Relaxed structures: InGa4AlSb6

In InGa4AlSb6, one Ga atom in 12 (site 4 of 4) was replaced by Si, Zn or Cd. All runs used one cell of 36 atoms, in which the atoms and the lattice relaxed.

InGa4AlSb6 (P3m1), relaxed in PBE (VASP):
{"group": "P3m1", "cell": {"a": 4.447, "c": 21.837}, "sites": [["Al", "1c", "2/3", "1/3", 0.6698], ["Ga", "1a", 0, 0, 0.506], ["Ga", "1a", 0, 0, 0.9971], ["Ga", "1b", "1/3", "2/3", 0.8337], ["Ga", "1c", "2/3", "1/3", 0.1606], ["In", "1b", "1/3", "2/3", 0.3316], ["Sb", "1a", 0, 0, 0.383], ["Sb", "1a", 0, 0, 0.8738], ["Sb", "1b", "1/3", "2/3", 0.2009], ["Sb", "1b", "1/3", "2/3", 0.7099], ["Sb", "1c", "2/3", "1/3", 0.0374], ["Sb", "1c", "2/3", "1/3", 0.5461]]}

Si substituting for Ga (site 4 of 4) in InGa4AlSb6 (P3m1), 1 in 12, relaxed in PBE (VASP):
{"group": "P31m", "cell": {"a": 7.738, "c": 21.681}, "sites": [["Al", "3c", 0, 0.6661, 0.6696], ["Ga", "2b", "1/3", "2/3", 0.8322], ["Ga", "3c", 0, 0.3305, 0.9991], ["Ga", "3c", 0, 0.3344, 0.5059], ["Ga", "3c", 0, 0.6661, 0.1618], ["In", "1a", 0, 0, 0.3321], ["In", "2b", "1/3", "2/3", 0.3322], ["Sb", "1a", 0, 0, 0.2], ["Sb", "1a", 0, 0, 0.712], ["Sb", "2b", "1/3", "2/3", 0.2004], ["Sb", "2b", "1/3", "2/3", 0.7087], ["Sb", "3c", 0, 0.3302, 0.8736], ["Sb", "3c", 0, 0.3336, 0.3823], ["Sb", "3c", 0, 0.6649, 0.0368], ["Sb", "3c", 0, 0.6686, 0.5455], ["Si", "1a", 0, 0, 0.8347]]}

Zn substituting for Ga (site 4 of 4) in InGa4AlSb6 (P3m1), 1 in 12, relaxed in PBE (VASP):
{"group": "P31m", "cell": {"a": 7.697, "c": 21.778}, "sites": [["Al", "3c", 0, 0.6685, 0.6711], ["Ga", "2b", "1/3", "2/3", 0.8359], ["Ga", "3c", 0, 0.333, 0.5068], ["Ga", "3c", 0, 0.3351, 0.9955], ["Ga", "3c", 0, 0.6668, 0.16], ["In", "1a", 0, 0, 0.3312], ["In", "2b", "1/3", "2/3", 0.3313], ["Sb", "1a", 0, 0, 0.2004], ["Sb", "1a", 0, 0, 0.7111], ["Sb", "2b", "1/3", "2/3", 0.2003], ["Sb", "2b", "1/3", "2/3", 0.711], ["Sb", "3c", 0, 0.3295, 0.8726], ["Sb", "3c", 0, 0.3332, 0.3833], ["Sb", "3c", 0, 0.6661, 0.5465], ["Sb", "3c", 0, 0.6678, 0.0366], ["Zn", "1a", 0, 0, 0.8336]]}

Cd substituting for Ga (site 4 of 4) in InGa4AlSb6 (P3m1), 1 in 12, relaxed in PBE (VASP):
{"group": "P31m", "cell": {"a": 7.726, "c": 21.855}, "sites": [["Al", "3c", 0, 0.6658, 0.6693], ["Cd", "1a", 0, 0, 0.8329], ["Ga", "2b", "1/3", "2/3", 0.8355], ["Ga", "3c", 0, 0.3324, 0.5059], ["Ga", "3c", 0, 0.337, 0.9974], ["Ga", "3c", 0, 0.6674, 0.1611], ["In", "1a", 0, 0, 0.3315], ["In", "2b", "1/3", "2/3", 0.3315], ["Sb", "1a", 0, 0, 0.2013], ["Sb", "1a", 0, 0, 0.7041], ["Sb", "2b", "1/3", "2/3", 0.2008], ["Sb", "2b", "1/3", "2/3", 0.7106], ["Sb", "3c", 0, 0.333, 0.3827], ["Sb", "3c", 0, 0.3439, 0.875], ["Sb", "3c", 0, 0.6649, 0.5451], ["Sb", "3c", 0, 0.6691, 0.038]]}
